Monoclinic Au7Ni2In2 from first principles

This crystal was built from Au7Ag2In2 (C2/m) by replacing Ag by Ni.

Method
VASP relaxed the cell in r2SCAN, with PBE PAW potentials (Ni, In_d, Au), a 500 eV cutoff, Gaussian smearing of 0.1 eV. A copy was also relaxed with PBEsol (GPAW).

Computing times, on virtual CPUs of a shared Intel Xeon server
Method | k-points | One run
r2SCAN (VASP) | 5×5×7 | not given
r2SCAN (GPAW) | 5×5×7 | 7.9 min on 8 CPUs
PBEsol (GPAW) | 5×5×7 | 3.3 min on 8 CPUs
One run is the wall time to compute the 11-atom cell from scratch, at fixed geometry with those k-points, plus any analysis of its bands, orbitals and charges, which differs between methods.

A machine-learned potential finds that this structure, once disturbed, distorts and gains at least 90 meV per atom. The properties listed below are for a state with no moment on Ni. The density of states is a broadened average over interpolated bands, and can be 20% or more from the value at the Fermi level itself.

Properties
Method | Formation energy (eV/atom) | Volume per atom (Å³) | Density of states within 0.4 eV of E_F (states/eV per atom)
r2SCAN | 0.067 | 18.20 | 0.76
PBEsol | 0.080 | 17.83 | 0.79

It has no band gap in r2SCAN, and the states at the Fermi level are mainly Ni d. The machine-learned potential MACE-MPA-0 has no result, as its cell changes shape by over a third as it relaxes.

Stability
In r2SCAN it is unstable against its elements.

Structure
The crystal is monoclinic (C2/m). Its primitive cell in POSCAR format:
Au7Ni2In2
1.0
-2.0228 -4.9063 -3.6943
-2.0228 4.9063 -3.6943
5.382 0 -0.2542
Ni In Au
2 2 7
Direct
0.8706 0.1294 0
0.1294 0.8706 0
0.3562 0.3562 0.6093
0.6438 0.6438 0.3907
0 0 0.5
0.2865 0.2865 0.0636
0.7135 0.7135 0.9364
0.9482 0.4304 0.708
0.0518 0.5696 0.292
0.5696 0.0518 0.292
0.4304 0.9482 0.708